Relaxed structures: Si2CGe

Films of Si2CGe with (11-20) faces were cut to different thicknesses. Each has the bulk's composition, and bare surfaces. Indices refer to the conventional cell of the ordered crystal (P3m1). The in-plane lattice was held at the bulk's, and all atoms relaxed.

The (11-20) surface of Si2CGe (P3m1), 8.5 Å film, relaxed in PBEsol (GPAW):
20
Lattice="5.9775 0 0 0 5.9128 0 0 0 19.8385" pbc="T T F"
Ge 2.172 1.331 5.757
Si 3.311 5.337 6.659
C 5.099 5.133 6.976
Si 0.142 0.727 7.125
Si 3.289 1.707 7.996
Ge 2.133 3.805 8.001
C 5.183 1.974 8.295
Si 5.682 3.905 8.278
Ge 2.153 0.867 9.919
Si 5.671 0.912 9.919
Si 3.225 4.685 9.919
C 5.161 4.826 9.919
C 5.183 1.974 11.544
Si 5.682 3.905 11.56
Si 3.289 1.707 11.842
Ge 2.133 3.805 11.838
Si 0.142 0.727 12.714
C 5.099 5.133 12.862
Si 3.311 5.337 13.179
Ge 2.172 1.331 14.082
